Relaxed structures: GdInO3

In GdInO3, one O atom in 18 (site 4 of 4) was replaced by N or F. All runs used one cell of 30 atoms, in which the atoms and the lattice relaxed.

GdInO3 (P63cm), spin-polarized, relaxed in PBEsol:
{"group": "P6_3cm", "cell": {"a": 6.335, "c": 12.291}, "sites": [["Gd", "2a", 0, 0, 0.4986], ["Gd", "4b", "1/3", "2/3", 0.0349], ["In", "6c", 0, 0.3336, 0.2694], ["O", "2a", 0, 0, 0.2997], ["O", "4b", "1/3", "2/3", 0.2419], ["O", "6c", 0, 0.3064, 0.0986], ["O", "6c", 0, 0.3612, 0.4385]]}

GdInO3 (P63cm), spin-polarized, relaxed in r2SCAN:
{"group": "P6_3cm", "cell": {"a": 6.358, "c": 12.344}, "sites": [["Gd", "2a", 0, 0, 0.4983], ["Gd", "4b", "1/3", "2/3", 0.0347], ["In", "6c", 0, 0.3335, 0.2692], ["O", "2a", 0, 0, 0.2983], ["O", "4b", "1/3", "2/3", 0.2435], ["O", "6c", 0, 0.3065, 0.0994], ["O", "6c", 0, 0.361, 0.4375]]}

N substituting for O (site 4 of 4) in GdInO3 (P63cm), 1 in 18, spin-polarized, relaxed in PBEsol:
30
Lattice="6.3238 0 -0.0196 -3.1619 5.5155 0.0098 -0.0379 0 12.3217" pbc="T T T"
Gd 3.178 1.846 0.425
Gd 0.016 3.67 0.434
O 1.951 0 1.204
O -0.951 1.678 1.206
O 2.211 3.838 1.196
O 3.181 1.873 2.919
O 0.019 3.642 2.929
In 2.125 0 3.277
In -1.05 1.844 3.322
In 2.112 3.671 3.313
O 6.301 0 3.693
N 2.269 0 5.361
O 5.139 1.981 5.401
O 1.978 3.535 5.411
Gd 6.254 0 6.14
Gd 3.117 1.882 6.613
Gd -0.045 3.634 6.622
O 4.332 0 7.35
O 0.93 1.673 7.393
O 4.092 3.842 7.384
O 3.141 1.842 9.133
O -0.021 3.673 9.142
In 4.176 0 9.47
In 1.027 1.835 9.493
In -2.135 3.681 9.503
O 6.289 0 9.831
O 4 0 11.546
O 1.114 1.991 11.561
O -2.048 3.525 11.571
Gd -0.036 0 12.307

N substituting for O (site 4 of 4) in GdInO3 (P63cm), 1 in 18, spin-polarized, relaxed in r2SCAN:
30
Lattice="6.347 0 -0.0155 -3.1735 5.5343 0.0077 -0.0299 0 12.384" pbc="T T T"
Gd 3.189 1.853 0.427
Gd 0.016 3.681 0.434
O 1.957 0 1.213
O -0.957 1.684 1.222
O 2.217 3.85 1.214
O 3.189 1.878 2.954
O 0.016 3.656 2.962
In 2.124 0 3.28
In -1.056 1.85 3.336
In 2.117 3.684 3.329
O 6.32 0 3.697
N 2.289 0 5.369
O 5.165 1.986 5.421
O 1.992 3.549 5.429
Gd 6.281 0 6.174
Gd 3.14 1.889 6.654
Gd -0.034 3.646 6.662
O 4.36 0 7.404
O 0.942 1.678 7.443
O 4.115 3.856 7.435
O 3.16 1.85 9.2
O -0.013 3.685 9.208
In 4.201 0 9.518
In 1.038 1.84 9.54
In -2.135 3.694 9.548
O 6.321 0 9.871
O 4.023 0 11.593
O 1.125 1.998 11.608
O -2.049 3.537 11.616
Gd 6.316 0 12.348

F substituting for O (site 4 of 4) in GdInO3 (P63cm), 1 in 18, spin-polarized, relaxed in PBEsol:
30
Lattice="6.3377 0 0.0026 -3.1688 5.4905 -0.0013 0.0051 0 12.4344" pbc="T T T"
Gd 3.181 1.843 0.416
Gd 0.013 3.648 0.414
O 1.949 0 1.115
O -0.967 1.683 1.212
O 2.202 3.808 1.214
O 3.147 1.808 3.071
O -0.022 3.683 3.07
In 2.06 0 3.2
In 5.273 1.83 3.362
In 2.104 3.661 3.361
O 0.031 0 3.804
F 2.316 0 5.495
O 5.184 1.983 5.515
O 2.015 3.507 5.514
Gd 6.246 0 6.233
Gd 3.208 1.919 6.719
Gd 0.04 3.572 6.717
O 4.353 0 7.422
O 0.991 1.645 7.436
O -2.177 3.846 7.435
O 3.194 1.85 9.192
O 0.025 3.64 9.19
In 4.225 0 9.562
In 1.083 1.818 9.575
In -2.086 3.672 9.573
O 6.341 0 9.918
O 4.054 0 11.644
O 1.155 1.993 11.652
O -2.014 3.497 11.651
Gd 6.329 0 12.388

F substituting for O (site 4 of 4) in GdInO3 (P63cm), 1 in 18, spin-polarized, relaxed in r2SCAN:
30
Lattice="6.3619 0 0.002 -3.181 5.512 -0.001 0.0038 0 12.482" pbc="T T T"
Gd 3.193 1.849 0.413
Gd 0.012 3.663 0.412
O 1.957 0 1.132
O -0.972 1.691 1.226
O 2.209 3.821 1.227
O 3.159 1.814 3.106
O -0.022 3.698 3.105
In 2.072 0 3.217
In 5.293 1.838 3.373
In 2.112 3.674 3.372
O 0.032 0 3.802
F 2.319 0 5.512
O 5.203 1.991 5.525
O 2.022 3.521 5.524
Gd 6.27 0 6.249
Gd 3.22 1.925 6.742
Gd 0.039 3.587 6.741
O 4.368 0 7.457
O 0.995 1.651 7.471
O -2.186 3.861 7.47
O 3.205 1.858 9.242
O 0.024 3.654 9.241
In 4.241 0 9.594
In 1.085 1.824 9.607
In -2.096 3.688 9.606
O 6.364 0 9.937
O 4.069 0 11.675
O 1.157 1.999 11.683
O -2.024 3.513 11.682
Gd 6.353 0 12.433
